LaAu2AlO4 (C2/m)

This crystal was modelled from LaCu2AlO4 (C2/m; itself made from CuAlO2 by substitution) by replacing Cu by Au.

Method
We optimised the atoms and lattice with plane-wave HSE06 in VASP, keeping the symmetry. For comparison we relaxed it with r2SCAN (VASP) and the machine-learned potential MACE-MPA-0+D3(BJ).

Computing times, on virtual CPUs of a shared AMD EPYC server
Method | k-points | One run
HSE06 (VASP) | 5×3×5 | 36 min on 16 CPUs
r2SCAN (VASP) | 8×5×8 | 4.5 min on 12 CPUs
revTPSS (VASP) | 8×5×8 | 15 min on 2 CPUs
DSH (VASP) | 5×3×5 | 12 min on 16 CPUs
G0W0@PBE (VASP) | 4×3×4 | 22 min on 16 CPUs
evGW@r2SCAN (VASP) | 4×2×4 | 23 min on 16 CPUs
MACE-MPA-0+D3(BJ) | n/a | under 1 s on 1 CPU
One run is the wall time to compute the 8-atom cell from scratch, at fixed geometry with those k-points, plus any analysis of its bands, orbitals and charges, which differs between methods. One run of DSH (VASP) leaves out the run for its permittivity. Semilocal runs correct the energies, forces and stresses of HSE06 (VASP) for a coarse k-mesh, and a single run's time leaves them out.

A machine-learned potential finds that this structure, once disturbed, distorts and gains at least 98 meV per atom. The HSE06 k-mesh is coarse, which can put its gap about 0.05 eV off.

Structure
The crystal is monoclinic, C2/m (No. 12), with a = 12.013 Å, b = 3.364 Å, c = 5.984 Å, β = 97.9°. Its sites are O 4i (0.0787, 0, 0.255), 4i (0.4187, 0, 0.350); Al 2c (0, 0, 1/2); Au 4i (0.2497, 0, 0.288); La 2b (0, 1/2, 0). La has 6 O at 2.38 to 2.43 Å; Al has 6 O at 1.85 to 2.09 Å.

Stability
At 0 K, MACE-MPA-0+D3(BJ) finds it unstable, with imaginary vibration in a supercell of 16 atoms (down to 47i cm⁻¹).

Properties
Band gap (eV): HSE06 gives 2.28, r2SCAN gives 1.59
Formation energy (eV/atom): HSE06 gives −1.955, r2SCAN gives −2.094, MACE-MPA-0+D3(BJ) gives −2.016
Volume per atom (Å³): HSE06 gives 14.97, r2SCAN gives 14.92, MACE-MPA-0+D3(BJ) gives 14.55
Bulk modulus (GPa): MACE-MPA-0+D3(BJ) gives 113
Harmonic-mean electron mass (m_e): r2SCAN gives 0.343
Harmonic-mean hole mass (m_e): r2SCAN gives 0.55

In HSE06 the gap is indirect. evGW@r2SCAN tends to overestimate gaps. The self-consistent evGW@r2SCAN in the program VASP gives a band gap of 2.71 eV.